Relaxed structures: Pb3CdSSe3

Biaxial strain was applied to Pb3CdSSe3 in the (0001) plane. Positive strain is tensile. The atoms and the rest of the lattice relaxed, so that the only stress is the imposed one.

Pb3CdSSe3 (R3m), relaxed in PBE (CP2K):
{"group": "R3m", "cell": {"a": 4.296, "c": 41.958}, "sites": [["Cd", "3a", 0, 0, 0.0007], ["Pb", "3a", 0, 0, 0.2525], ["Pb", "3a", 0, 0, 0.4978], ["Pb", "3a", 0, 0, 0.749], ["S", "3a", 0, 0, 0.1233], ["Se", "3a", 0, 0, 0.3706], ["Se", "3a", 0, 0, 0.6308], ["Se", "3a", 0, 0, 0.8752]]}

Pb3CdSSe3 (R3m), -2% biaxial strain in the (0001) plane, relaxed in PBEsol (VASP):
{"group": "R3m", "cell": {"a": 4.118, "c": 41.915}, "sites": [["Cd", "3a", 0, 0, 0.0008], ["Pb", "3a", 0, 0, 0.2526], ["Pb", "3a", 0, 0, 0.4976], ["Pb", "3a", 0, 0, 0.749], ["S", "3a", 0, 0, 0.1233], ["Se", "3a", 0, 0, 0.3706], ["Se", "3a", 0, 0, 0.6309], ["Se", "3a", 0, 0, 0.8752]]}

Pb3CdSSe3 (R3m), -2% biaxial strain in the (0001) plane, relaxed in PBE (CP2K):
{"group": "R3m", "cell": {"a": 4.209, "c": 42.81}, "sites": [["Cd", "3a", 0, 0, 0.0007], ["Pb", "3a", 0, 0, 0.2525], ["Pb", "3a", 0, 0, 0.4978], ["Pb", "3a", 0, 0, 0.749], ["S", "3a", 0, 0, 0.1233], ["Se", "3a", 0, 0, 0.3706], ["Se", "3a", 0, 0, 0.6308], ["Se", "3a", 0, 0, 0.8752]]}

Pb3CdSSe3 (R3m), -1% biaxial strain in the (0001) plane, relaxed in PBEsol (VASP):
{"group": "R3m", "cell": {"a": 4.16, "c": 41.454}, "sites": [["Cd", "3a", 0, 0, 0.0008], ["Pb", "3a", 0, 0, 0.2526], ["Pb", "3a", 0, 0, 0.4976], ["Pb", "3a", 0, 0, 0.749], ["S", "3a", 0, 0, 0.1232], ["Se", "3a", 0, 0, 0.3706], ["Se", "3a", 0, 0, 0.6309], ["Se", "3a", 0, 0, 0.8752]]}

Pb3CdSSe3 (R3m), -1% biaxial strain in the (0001) plane, relaxed in PBE (CP2K):
{"group": "R3m", "cell": {"a": 4.252, "c": 42.391}, "sites": [["Cd", "3a", 0, 0, 0.9993], ["Pb", "3a", 0, 0, 0.251], ["Pb", "3a", 0, 0, 0.5022], ["Pb", "3a", 0, 0, 0.7475], ["S", "3a", 0, 0, 0.8767], ["Se", "3a", 0, 0, 0.1248], ["Se", "3a", 0, 0, 0.3692], ["Se", "3a", 0, 0, 0.6294]]}

Pb3CdSSe3 (R3m), +1% biaxial strain in the (0001) plane, relaxed in PBEsol (VASP):
{"group": "R3m", "cell": {"a": 4.244, "c": 40.526}, "sites": [["Cd", "3a", 0, 0, 0.0008], ["Pb", "3a", 0, 0, 0.2526], ["Pb", "3a", 0, 0, 0.4975], ["Pb", "3a", 0, 0, 0.7491], ["S", "3a", 0, 0, 0.1232], ["Se", "3a", 0, 0, 0.3706], ["Se", "3a", 0, 0, 0.631], ["Se", "3a", 0, 0, 0.8752]]}

Pb3CdSSe3 (R3m), +1% biaxial strain in the (0001) plane, relaxed in PBE (CP2K):
{"group": "R3m", "cell": {"a": 4.338, "c": 41.553}, "sites": [["Cd", "3a", 0, 0, 0.9993], ["Pb", "3a", 0, 0, 0.251], ["Pb", "3a", 0, 0, 0.5023], ["Pb", "3a", 0, 0, 0.7475], ["S", "3a", 0, 0, 0.8767], ["Se", "3a", 0, 0, 0.1247], ["Se", "3a", 0, 0, 0.3692], ["Se", "3a", 0, 0, 0.6294]]}

Pb3CdSSe3 (R3m), +2% biaxial strain in the (0001) plane, relaxed in PBEsol (VASP):
{"group": "R3m", "cell": {"a": 4.286, "c": 40.055}, "sites": [["Cd", "3a", 0, 0, 0.0008], ["Pb", "3a", 0, 0, 0.2526], ["Pb", "3a", 0, 0, 0.4975], ["Pb", "3a", 0, 0, 0.7491], ["S", "3a", 0, 0, 0.1232], ["Se", "3a", 0, 0, 0.3705], ["Se", "3a", 0, 0, 0.6311], ["Se", "3a", 0, 0, 0.8752]]}

Pb3CdSSe3 (R3m), +2% biaxial strain in the (0001) plane, relaxed in PBE (CP2K):
{"group": "R3m", "cell": {"a": 4.381, "c": 41.131}, "sites": [["Cd", "3a", 0, 0, 0.0008], ["Pb", "3a", 0, 0, 0.2525], ["Pb", "3a", 0, 0, 0.4977], ["Pb", "3a", 0, 0, 0.7491], ["S", "3a", 0, 0, 0.1233], ["Se", "3a", 0, 0, 0.3706], ["Se", "3a", 0, 0, 0.6309], ["Se", "3a", 0, 0, 0.8753]]}

Pb3CdSSe3 (R3m), +2% biaxial strain in the (0001) plane, other dimensions held, relaxed in PBEsol (VASP):
{"group": "R3m", "cell": {"a": 4.286, "c": 40.994}, "sites": [["Cd", "3a", 0, 0, 0.0008], ["Pb", "3a", 0, 0, 0.2526], ["Pb", "3a", 0, 0, 0.4975], ["Pb", "3a", 0, 0, 0.749], ["S", "3a", 0, 0, 0.1232], ["Se", "3a", 0, 0, 0.3706], ["Se", "3a", 0, 0, 0.631], ["Se", "3a", 0, 0, 0.8753]]}

Pb3CdSSe3 (R3m), +2% biaxial strain in the (0001) plane, other dimensions held, relaxed in PBE (CP2K):
{"group": "R3m", "cell": {"a": 4.381, "c": 41.965}, "sites": [["Cd", "3a", 0, 0, 0.0007], ["Pb", "3a", 0, 0, 0.2525], ["Pb", "3a", 0, 0, 0.4978], ["Pb", "3a", 0, 0, 0.749], ["S", "3a", 0, 0, 0.1233], ["Se", "3a", 0, 0, 0.3706], ["Se", "3a", 0, 0, 0.6308], ["Se", "3a", 0, 0, 0.8753]]}
